Relaxed structures: Mn3SeTe2

One point defect at a time was put into Mn3SeTe2: Te-on-Se antisite; Mn-on-Te antisite. The perfect cell has 24 atoms. Its lattice was held, and the atoms relaxed.

A neutral Te-on-Se antisite in Mn3SeTe2 (P-3m1), 24-atom cell, spin-polarized, relaxed in PBEsol (VASP):
{"group": "P-3m1", "cell": {"a": 7.728, "c": 9.489}, "sites": [["Mn", "1b", 0, 0, 0.5], ["Mn", "2d", "1/3", "2/3", 0.1442], ["Mn", "3f", 0, 0.5, 0.5], ["Mn", "6i", 0.1755, 0.351, 0.849], ["Se", "3e", 0, 0.5, 0], ["Te", "1a", 0, 0, 0], ["Te", "2d", "1/3", "2/3", 0.6653], ["Te", "6i", 0.1667, 0.3334, 0.3269]]}

A neutral Mn-on-Te antisite in Mn3SeTe2 (P-3m1), 24-atom cell, spin-polarized, relaxed in PBEsol (VASP) (doubtful):
{"group": "P3m1", "cell": {"a": 7.728, "c": 9.489}, "sites": [["Mn", "1a", 0, 0, 0.1426], ["Mn", "1a", 0, 0, 0.6266], ["Mn", "1b", "1/3", "2/3", 0.8558], ["Mn", "1c", "2/3", "1/3", 0.5018], ["Mn", "3d", 0.1612, 0.3224, 0.5182], ["Mn", "3d", 0.2485, 0.1242, 0.8216], ["Mn", "3d", 0.5048, 0.0096, 0.1496], ["Se", "1c", "2/3", "1/3", 0.0097], ["Se", "3d", 0.1665, 0.3331, 0.0001], ["Te", "1b", "1/3", "2/3", 0.3311], ["Te", "3d", 0.324, 0.162, 0.3419], ["Te", "3d", 0.5029, 0.0058, 0.6793]]}
